Relaxed structures: AlNbO4

Biaxial strain was applied to AlNbO4 in the (001) plane. Positive strain is tensile. Indices refer to the conventional cell of the ordered crystal (Pbcn). The atoms and the rest of the lattice relaxed, so that the only stress is the imposed one.

AlNbO4 (Pbcn), relaxed in r2SCAN+D3(BJ)-ATM:
{"group": "Pbcn", "cell": {"a": 4.471, "b": 11.28, "c": 4.752}, "sites": [["Al", "4c", 0, 0.4338, 0.25], ["Nb", "4c", 0, 0.1669, 0.25], ["O", "8d", 0.2268, 0.3131, 0.0809], ["O", "8d", 0.2324, 0.4429, 0.577]]}

AlNbO4 (Pbcn), -2.4% biaxial strain in the (001) plane, relaxed in r2SCAN:
{"group": "Pbcn", "cell": {"a": 4.371, "b": 11.028, "c": 4.859}, "sites": [["Al", "4c", 0, 0.4357, 0.25], ["Nb", "4c", 0, 0.1683, 0.25], ["O", "8d", 0.2306, 0.3138, 0.0828], ["O", "8d", 0.2323, 0.4428, 0.5748]]}

AlNbO4 (Pbcn), -2.4% biaxial strain in the (001) plane, relaxed in PBEsol:
{"group": "Pbcn", "cell": {"a": 4.365, "b": 11.021, "c": 4.864}, "sites": [["Al", "4c", 0, 0.4358, 0.25], ["Nb", "4c", 0, 0.169, 0.25], ["O", "8d", 0.2314, 0.3134, 0.0822], ["O", "8d", 0.2331, 0.4424, 0.5749]]}

AlNbO4 (Pbcn), -1.2% biaxial strain in the (001) plane, relaxed in r2SCAN:
{"group": "Pbcn", "cell": {"a": 4.424, "b": 11.163, "c": 4.809}, "sites": [["Al", "4c", 0, 0.4348, 0.25], ["Nb", "4c", 0, 0.1676, 0.25], ["O", "8d", 0.2285, 0.3134, 0.0817], ["O", "8d", 0.2323, 0.4428, 0.5762]]}

AlNbO4 (Pbcn), -1.2% biaxial strain in the (001) plane, relaxed in PBEsol:
{"group": "Pbcn", "cell": {"a": 4.419, "b": 11.157, "c": 4.813}, "sites": [["Al", "4c", 0, 0.4349, 0.25], ["Nb", "4c", 0, 0.1684, 0.25], ["O", "8d", 0.2292, 0.313, 0.0812], ["O", "8d", 0.233, 0.4424, 0.5764]]}

AlNbO4 (Pbcn), +1.2% biaxial strain in the (001) plane, relaxed in r2SCAN:
{"group": "Pbcn", "cell": {"a": 4.532, "b": 11.434, "c": 4.71}, "sites": [["Al", "4c", 0, 0.4327, 0.25], ["Nb", "4c", 0, 0.1661, 0.25], ["O", "8d", 0.225, 0.3128, 0.0796], ["O", "8d", 0.2326, 0.4427, 0.5781]]}

AlNbO4 (Pbcn), +1.2% biaxial strain in the (001) plane, relaxed in PBEsol:
{"group": "Pbcn", "cell": {"a": 4.526, "b": 11.428, "c": 4.712}, "sites": [["Al", "4c", 0, 0.4327, 0.25], ["Nb", "4c", 0, 0.167, 0.25], ["O", "8d", 0.2255, 0.3122, 0.0794], ["O", "8d", 0.2332, 0.4422, 0.5788]]}

AlNbO4 (Pbcn), +2.4% biaxial strain in the (001) plane, relaxed in r2SCAN:
{"group": "Pbcn", "cell": {"a": 4.586, "b": 11.57, "c": 4.662}, "sites": [["Al", "4c", 0, 0.4313, 0.25], ["Nb", "4c", 0, 0.1653, 0.25], ["O", "8d", 0.2238, 0.3125, 0.0786], ["O", "8d", 0.2328, 0.4425, 0.5786]]}

AlNbO4 (Pbcn), +2.4% biaxial strain in the (001) plane, relaxed in PBEsol:
{"group": "Pbcn", "cell": {"a": 4.58, "b": 11.563, "c": 4.662}, "sites": [["Al", "4c", 0, 0.4314, 0.25], ["Nb", "4c", 0, 0.1662, 0.25], ["O", "8d", 0.2241, 0.3118, 0.0785], ["O", "8d", 0.2334, 0.4421, 0.5795]]}

AlNbO4 (Pbcn), +2.4% biaxial strain in the (001) plane, relaxed in r2SCAN+D3(BJ)-ATM:
{"group": "Pbcn", "cell": {"a": 4.578, "b": 11.551, "c": 4.655}, "sites": [["Al", "4c", 0, 0.4314, 0.25], ["Nb", "4c", 0, 0.1653, 0.25], ["O", "8d", 0.2239, 0.3125, 0.0789], ["O", "8d", 0.2328, 0.4426, 0.5786]]}

AlNbO4 (Pbcn), +2.4% biaxial strain in the (001) plane, other dimensions held, relaxed in r2SCAN:
{"group": "Pbcn", "cell": {"a": 4.586, "b": 11.57, "c": 4.759}, "sites": [["Al", "4c", 0, 0.4321, 0.25], ["Nb", "4c", 0, 0.1661, 0.25], ["O", "8d", 0.2234, 0.3129, 0.0776], ["O", "8d", 0.2327, 0.4417, 0.5789]]}

AlNbO4 (Pbcn), +2.4% biaxial strain in the (001) plane, other dimensions held, relaxed in PBEsol:
{"group": "Pbcn", "cell": {"a": 4.58, "b": 11.563, "c": 4.762}, "sites": [["Al", "4c", 0, 0.4323, 0.25], ["Nb", "4c", 0, 0.1671, 0.25], ["O", "8d", 0.2236, 0.3122, 0.0772], ["O", "8d", 0.2333, 0.4412, 0.5797]]}
